Relaxed structures: NbN

Biaxial strain was applied to NbN in the (0001) plane. Positive strain is tensile. The atoms and the rest of the lattice relaxed, so that the only stress is the imposed one.

NbN (P63/mmc), relaxed in rSCAN (VASP):
{"group": "P6_3/mmc", "cell": {"a": 2.987, "c": 5.621}, "sites": [["N", "2a", 0, 0, 0], ["Nb", "2c", "1/3", "2/3", 0.25]]}

NbN (P63/mmc), +1% biaxial strain in the (0001) plane, relaxed in r2SCAN (VASP):
{"group": "P6_3/mmc", "cell": {"a": 2.999, "c": 5.554}, "sites": [["N", "2a", 0, 0, 0], ["Nb", "2c", "1/3", "2/3", 0.25]]}

NbN (P63/mmc), +1% biaxial strain in the (0001) plane, relaxed in rSCAN (VASP):
{"group": "P6_3/mmc", "cell": {"a": 3.017, "c": 5.591}, "sites": [["N", "2a", 0, 0, 0], ["Nb", "2c", "1/3", "2/3", 0.25]]}

NbN (P63/mmc), +2% biaxial strain in the (0001) plane, relaxed in r2SCAN (VASP):
{"group": "P6_3/mmc", "cell": {"a": 3.029, "c": 5.527}, "sites": [["N", "2a", 0, 0, 0], ["Nb", "2c", "1/3", "2/3", 0.25]]}

NbN (P63/mmc), +2% biaxial strain in the (0001) plane, relaxed in rSCAN (VASP):
{"group": "P6_3/mmc", "cell": {"a": 3.047, "c": 5.562}, "sites": [["N", "2a", 0, 0, 0], ["Nb", "2c", "1/3", "2/3", 0.25]]}

NbN (P63/mmc), +3% biaxial strain in the (0001) plane, relaxed in r2SCAN (VASP):
{"group": "P6_3/mmc", "cell": {"a": 3.058, "c": 5.501}, "sites": [["N", "2a", 0, 0, 0], ["Nb", "2c", "1/3", "2/3", 0.25]]}

NbN (P63/mmc), +3% biaxial strain in the (0001) plane, relaxed in PBEsol (VASP):
{"group": "P6_3/mmc", "cell": {"a": 3.046, "c": 5.414}, "sites": [["N", "2a", 0, 0, 0], ["Nb", "2c", "1/3", "2/3", 0.25]]}

NbN (P63/mmc), +3% biaxial strain in the (0001) plane, relaxed in LDA (GPAW):
{"group": "P6_3/mmc", "cell": {"a": 3.022, "c": 5.362}, "sites": [["N", "2a", 0, 0, 0], ["Nb", "2c", "1/3", "2/3", 0.25]]}

NbN (P63/mmc), +3% biaxial strain in the (0001) plane, relaxed in rSCAN (VASP):
{"group": "P6_3/mmc", "cell": {"a": 3.077, "c": 5.534}, "sites": [["N", "2a", 0, 0, 0], ["Nb", "2c", "1/3", "2/3", 0.25]]}

NbN (P63/mmc), +3% biaxial strain in the (0001) plane, other dimensions held, relaxed in r2SCAN (VASP):
{"group": "P6_3/mmc", "cell": {"a": 3.058, "c": 5.582}, "sites": [["N", "2a", 0, 0, 0], ["Nb", "2c", "1/3", "2/3", 0.25]]}

NbN (P63/mmc), +3% biaxial strain in the (0001) plane, other dimensions held, relaxed in PBEsol (VASP):
{"group": "P6_3/mmc", "cell": {"a": 3.046, "c": 5.504}, "sites": [["N", "2a", 0, 0, 0], ["Nb", "2c", "1/3", "2/3", 0.25]]}

NbN (P63/mmc), +3% biaxial strain in the (0001) plane, other dimensions held, relaxed in rSCAN (VASP):
{"group": "P6_3/mmc", "cell": {"a": 3.077, "c": 5.621}, "sites": [["N", "2a", 0, 0, 0], ["Nb", "2c", "1/3", "2/3", 0.25]]}
